Relaxed structures: Pd2NiF8

Films of Pd2NiF8 with (100) faces were cut to different thicknesses. Each has the bulk's composition, and bare surfaces. Indices refer to the conventional cell of the ordered crystal (C2/m). The in-plane lattice was held at the bulk's, and all atoms relaxed.

Pd2NiF8 (C2/m), spin-polarized, not the ground state, relaxed in PBEsol:
{"group": "C2/m", "cell": {"a": 8.93, "b": 6.524, "c": 4.562, "beta": 93.2}, "sites": [["F", "4i", 0.0997, 0.5, 0.7383], ["F", "4i", 0.1592, 0, 0.7414], ["F", "8j", 0.1173, 0.2013, 0.2351], ["Ni", "2a", 0, 0, 0], ["Pd", "4i", 0.1221, 0.5, 0.2404]]}

The (100) surface of Pd2NiF8 (C2/m), 4.5 Å film, spin-polarized, not the ground state, relaxed in r2SCAN:
11
Lattice="4.5092 0 0 0 6.5768 0 0 0 15.8398" pbc="T T F"
Pd 1.146 0 6.838
F 1.12 1.941 6.804
F 3.451 3.288 6.792
F 1.12 4.636 6.804
F 3.375 0 6.851
Ni 0.247 3.288 7.92
F 1.629 0 8.989
Pd 3.858 0 9.002
F 3.884 1.941 9.036
F 1.553 3.288 9.048
F 3.884 4.636 9.036

The (100) surface of Pd2NiF8 (C2/m), 4.5 Å film, spin-polarized, not the ground state, relaxed in PBEsol (doubtful):
11
Lattice="4.5621 0 0 0 6.5238 0 0 0 15.8398" pbc="T T F"
F 3.125 0 6.673
F 1.076 1.929 6.836
F 3.479 3.262 6.817
F 1.076 4.595 6.836
Pd 1.05 0 6.946
Ni 0.25 3.262 7.92
Pd 4.012 0 8.894
F 3.986 1.929 9.004
F 1.584 3.262 9.023
F 3.986 4.595 9.004
F 1.938 0 9.167

The (100) surface of Pd2NiF8 (C2/m), 8.9 Å film, spin-polarized, not the ground state, relaxed in r2SCAN:
22
Lattice="4.5092 0 0 0 6.5768 0 0 0 20.2979" pbc="T T F"
F 3.457 3.288 6.703
Pd 1.167 0 6.882
F 1.132 1.95 6.897
F 1.132 4.627 6.897
F 3.45 0 7.072
Ni 0.162 3.288 7.938
F 1.484 0 8.953
F 3.744 1.949 9.034
F 3.744 4.628 9.034
Pd 3.704 0 9.084
F 1.483 3.288 9.247
F 3.767 0 11.051
Pd 1.547 3.288 11.214
F 1.507 1.34 11.264
F 3.767 3.288 11.344
F 1.507 5.237 11.264
Ni 0.579 0 12.359
F 1.801 3.288 13.226
F 4.119 1.339 13.401
Pd 4.083 3.288 13.416
F 4.119 5.238 13.401
F 1.794 0 13.595

The (100) surface of Pd2NiF8 (C2/m), 8.9 Å film, spin-polarized, not the ground state, relaxed in PBEsol (doubtful):
22
Lattice="4.5621 0 0 0 6.5238 0 0 0 20.2979" pbc="T T F"
F 3.489 3.262 6.74
Pd 1.075 0 6.922
F 1.101 1.934 6.905
F 1.101 4.59 6.905
F 3.428 0 7.086
Ni 0.147 3.262 7.962
F 1.633 0 8.937
Pd 3.778 0 9.077
F 3.8 1.949 9.052
F 3.8 4.575 9.052
F 1.476 3.262 9.239
F 3.836 0 11.059
F 1.512 1.313 11.246
Pd 1.534 3.262 11.221
F 1.512 5.211 11.246
F 3.679 3.262 11.361
Ni 0.603 0 12.336
F 1.884 3.262 13.212
F 4.211 1.328 13.393
Pd 4.238 3.262 13.376
F 4.211 5.196 13.393
F 1.823 0 13.558

The (100) surface of Pd2NiF8 (C2/m), 13.4 Å film, spin-polarized, not the ground state, relaxed in r2SCAN:
33
Lattice="4.5092 0 0 0 6.5768 0 0 0 24.756" pbc="T T F"
F 3.371 3.288 6.734
Pd 1.066 0 6.885
F 1.042 1.948 6.905
F 1.042 4.628 6.905
F 3.352 0 7.055
Ni 0.082 3.288 7.961
F 1.392 0 8.958
Pd 3.602 0 9.07
F 3.661 1.956 9.05
F 3.661 4.621 9.05
F 1.402 3.288 9.262
F 3.688 0 10.999
Pd 1.498 3.288 11.244
F 1.469 1.349 11.299
F 1.469 5.227 11.299
F 3.756 3.288 11.525
Ni 0.494 0 12.378
F 1.742 3.288 13.231
F 4.029 1.349 13.457
Pd 4 3.288 13.512
F 4.029 5.227 13.457
F 1.81 0 13.757
F 4.096 3.288 15.494
Pd 1.896 0 15.686
F 1.837 1.956 15.706
F 1.837 4.621 15.706
F 4.106 0 15.797
Ni 0.907 3.288 16.795
F 2.146 0 17.701
Pd 4.432 0 17.871
F 4.456 1.948 17.851
F 4.456 4.628 17.851
F 2.126 3.288 18.022

The (100) surface of Pd2NiF8 (C2/m), 13.4 Å film, spin-polarized, not the ground state, relaxed in PBEsol:
33
Lattice="4.5621 0 0 0 6.5238 0 0 0 24.756" pbc="T T F"
F 3.447 3.262 6.765
Pd 1.025 0 6.926
F 1.053 1.936 6.919
F 1.053 4.588 6.919
F 3.371 0 7.064
Ni 0.104 3.262 7.986
F 1.549 0 8.958
Pd 3.695 0 9.058
F 3.741 1.955 9.064
F 3.741 4.569 9.064
F 1.434 3.262 9.272
F 3.782 0 10.999
F 1.49 1.318 11.317
Pd 1.502 3.262 11.259
F 1.49 5.206 11.317
F 3.788 3.262 11.528
Ni 0.5 0 12.378
F 1.775 3.262 13.228
F 4.073 1.318 13.438
F 4.073 5.206 13.438
Pd 4.06 3.262 13.497
F 1.781 0 13.756
F 4.129 3.262 15.484
Pd 1.868 0 15.698
F 1.822 1.955 15.692
F 1.822 4.569 15.692
F 4.014 0 15.798
Ni 0.896 3.262 16.77
F 2.192 0 17.692
Pd 4.537 0 17.83
F 4.509 1.936 17.836
F 4.509 4.588 17.836
F 2.116 3.262 17.991
